Crystal record: WMoPdSi3 (Amm2)

WMoPdSi3 was built from WMoGeSi3 (Amm2; itself made from WSi2 by substitution) by replacing Ge by Pd.

How was it computed?
The geometry is from r2SCAN (VASP, 500 eV cutoff) under symmetry constraints. Single-point runs followed with PBEsol+SOC (GPAW). Values from PBEsol (VASP) and the machine-learned potential MACE-MPA-0 follow a separate relaxation.

Computing times, on virtual CPUs of a shared Intel Xeon server
Method | k-points | One run
r2SCAN (VASP) | 9×10×10 | not given
r2SCAN (GPAW) | 9×10×10 | 4 min on 8 CPUs
PBEsol (VASP) | 9×10×10 | not given
PBEsol+SOC (GPAW) | 9×10×10 | 5.5 min on 2 CPUs
TPSS (VASP) | 9×10×10 | not given
MACE-MPA-0 | n/a | under 1 s on 1 CPU
One run is the wall time to compute the 6-atom cell from scratch, at fixed geometry with those k-points, plus any analysis of its bands, orbitals and charges, which differs between methods.

The density of states is a broadened average over interpolated bands, and can be 20% or more from the value at the Fermi level itself.

What does the calculation predict?
Property | r2SCAN | PBEsol | PBEsol+SOC | MACE-MPA-0
Formation energy (eV/atom) | 0.010 | −0.143 | n/a | −0.189
Volume per atom (Å³) | 14.08 | 13.94 | n/a | 14.01
Bulk modulus (GPa) | n/a | n/a | n/a | 214
Density of states at E_F (states/eV per atom) | 0.69 | 0.74 | 0.75 | n/a

It has no band gap in r2SCAN, and the states at the Fermi level are mainly Mo d and W d.

What is known of its stability?
At 0 K, MACE-MPA-0 finds no imaginary vibration in a supercell of 48 atoms.

Where are the atoms?
The crystal is orthorhombic (Amm2). Its primitive cell in POSCAR format:
WMoPdSi3
1.0
4.5189 0 0
0 2.2605 4.1363
0 -2.2605 4.1363
Si Pd Mo W
3 1 1 1
Direct
0 0.3369 0.3369
0.5 0.1577 0.1577
0.5 0.8299 0.8299
0 0.6846 0.6846
0.5 0.4826 0.4826
0 0.0082 0.0082